Crystal record: La5AgIn4 (P4/mmm)

The starting structure is a calculated one from the Alexandria database (agm003643778).

We optimised the atoms and lattice with plane-wave r2SCAN in our DFT code, keeping the symmetry. We then ran the hybrid HSE06 (our DFT code) and the hybrid HSE12 (our DFT code) on the result. For comparison we relaxed it with PBEsol (our DFT code).

Computing times, on virtual CPUs of a shared AMD EPYC server
Method | k-points | One run
r2SCAN (our DFT code) | 9×9×2 | 93 s on 2 CPUs
r2SCAN (VASP) | 9×9×2 | not given
PBEsol (our DFT code) | 9×9×2 | 61 s on 1 CPU
v2-sregTM (VASP) | 9×9×2 | not given
r2SCAN+SOC (our DFT code) | 9×9×2 | 1.7 min on 2 CPUs
HSE06 (our DFT code) | 9×9×2 | 61 s on 8 CPUs
HSE12 (our DFT code) | 9×9×2 | 96 s on 8 CPUs
One run is the wall time to compute the 10-atom cell from scratch, at fixed geometry with those k-points, plus any analysis of its bands, orbitals and charges, which differs between methods.

HSE06 tends to make a metal's bands too wide and its moments too large, so a GGA is often nearer to measurement. HSE12 tends to make a metal's bands too wide and its moments too large, so a GGA is often nearer to measurement. HSE12 is a refit of the screened hybrid HSE06, with more exact exchange. The density of states is a broadened average over interpolated bands, and can be 20% or more from the value at the Fermi level itself.

The crystal is tetragonal (P4/mmm). Its primitive cell in POSCAR format:
La5AgIn4
1.0
3.7785 0 0
0 3.7785 0
0 0 21.2004
Ag In La
1 4 5
Direct
0.5 0.5 0.5
0.5 0.5 0.1023
0.5 0.5 0.8977
0.5 0.5 0.308
0.5 0.5 0.692
0 0 0
0 0 0.2039
0 0 0.7961
0 0 0.407
0 0 0.593

At 0 K, PBEsol finds no imaginary vibration at the zone centre.

Property | Method and value
Formation energy (eV/atom) | r2SCAN gives −0.566, PBEsol gives −0.468
Volume per atom (Å³) | r2SCAN gives 30.27, PBEsol gives 28.68
Bulk modulus (GPa) | PBEsol gives 50
Density of states at E_F (states/eV per atom) | r2SCAN gives 0.77, HSE06 gives 0.57, PBEsol gives 0.90, HSE12 gives 0.50
Shear modulus (GPa) | PBEsol gives 18
Debye temperature from elasticity (K) | PBEsol gives 172
Highest phonon at Γ (cm⁻¹) | PBEsol gives 118

It has no band gap in r2SCAN. It has none in HSE06 or HSE12 either. The machine-learned potential PET-OMAD-S has no result, as it relaxes the parent to another structure.